Relaxed structures: HfSnGeSi3N8

Hydrostatic pressure was applied to HfSnGeSi3N8. The atoms and the lattice relaxed at each pressure.

HfSnGeSi3N8 (Pm), at 1.5 GPa, relaxed in PBE (VASP):
{"group": "Pm", "cell": {"a": 7.965, "b": 3.108, "c": 8.022, "beta": 116.15}, "sites": [["Ge", "1a", 0.2263, 0, 0.4017], ["Hf", "1a", 0.579, 0, 0.8438], ["N", "1a", 0.2998, 0, 0.6558], ["N", "1a", 0.3527, 0, 0.027], ["N", "1a", 0.6587, 0, 0.6429], ["N", "1a", 0.9623, 0, 0.3077], ["N", "1b", 0.056, 0.5, 0.7532], ["N", "1b", 0.297, 0.5, 0.3111], ["N", "1b", 0.656, 0.5, 0.2978], ["N", "1b", 0.7154, 0.5, 0.9953], ["Si", "1a", 0.1766, 0, 0.7864], ["Si", "1b", 0.4139, 0.5, 0.1668], ["Si", "1b", 0.8343, 0.5, 0.2298], ["Sn", "1b", 0.7722, 0.5, 0.5806]]}

HfSnGeSi3N8 (Pm), at 3 GPa, relaxed in PBE (VASP):
{"group": "Pm", "cell": {"a": 7.923, "b": 3.098, "c": 7.983, "beta": 115.91}, "sites": [["Ge", "1a", 0.2279, 0, 0.4027], ["Hf", "1a", 0.5785, 0, 0.8452], ["N", "1a", 0.2989, 0, 0.6563], ["N", "1a", 0.3537, 0, 0.0266], ["N", "1a", 0.653, 0, 0.6391], ["N", "1a", 0.9637, 0, 0.3086], ["N", "1b", 0.0542, 0.5, 0.7554], ["N", "1b", 0.2974, 0.5, 0.3109], ["N", "1b", 0.6567, 0.5, 0.297], ["N", "1b", 0.7192, 0.5, 0.9946], ["Si", "1a", 0.1751, 0, 0.7871], ["Si", "1b", 0.4147, 0.5, 0.1667], ["Si", "1b", 0.8364, 0.5, 0.2297], ["Sn", "1b", 0.7706, 0.5, 0.5801]]}

HfSnGeSi3N8 (Pm), at 4.5 GPa, relaxed in PBE (VASP):
{"group": "Pm", "cell": {"a": 7.883, "b": 3.089, "c": 7.945, "beta": 115.68}, "sites": [["Ge", "1a", 0.2293, 0, 0.4037], ["Hf", "1a", 0.5782, 0, 0.8465], ["N", "1a", 0.2981, 0, 0.6569], ["N", "1a", 0.3547, 0, 0.0263], ["N", "1a", 0.6479, 0, 0.6355], ["N", "1a", 0.965, 0, 0.3094], ["N", "1b", 0.0524, 0.5, 0.7577], ["N", "1b", 0.2975, 0.5, 0.3105], ["N", "1b", 0.6573, 0.5, 0.2962], ["N", "1b", 0.7229, 0.5, 0.9938], ["Si", "1a", 0.1737, 0, 0.7879], ["Si", "1b", 0.4155, 0.5, 0.1665], ["Si", "1b", 0.8384, 0.5, 0.2295], ["Sn", "1b", 0.7693, 0.5, 0.5797]]}

HfSnGeSi3N8 (Pm), at 6 GPa, relaxed in PBE (VASP):
{"group": "Pm", "cell": {"a": 7.844, "b": 3.081, "c": 7.907, "beta": 115.46}, "sites": [["Ge", "1a", 0.2309, 0, 0.4048], ["Hf", "1a", 0.578, 0, 0.8479], ["N", "1a", 0.2974, 0, 0.6575], ["N", "1a", 0.3556, 0, 0.026], ["N", "1a", 0.6426, 0, 0.632], ["N", "1a", 0.9663, 0, 0.3104], ["N", "1b", 0.0507, 0.5, 0.7597], ["N", "1b", 0.2975, 0.5, 0.3101], ["N", "1b", 0.658, 0.5, 0.2953], ["N", "1b", 0.7266, 0.5, 0.9929], ["Si", "1a", 0.1722, 0, 0.7885], ["Si", "1b", 0.4161, 0.5, 0.1664], ["Si", "1b", 0.8404, 0.5, 0.2293], ["Sn", "1b", 0.7678, 0.5, 0.5792]]}
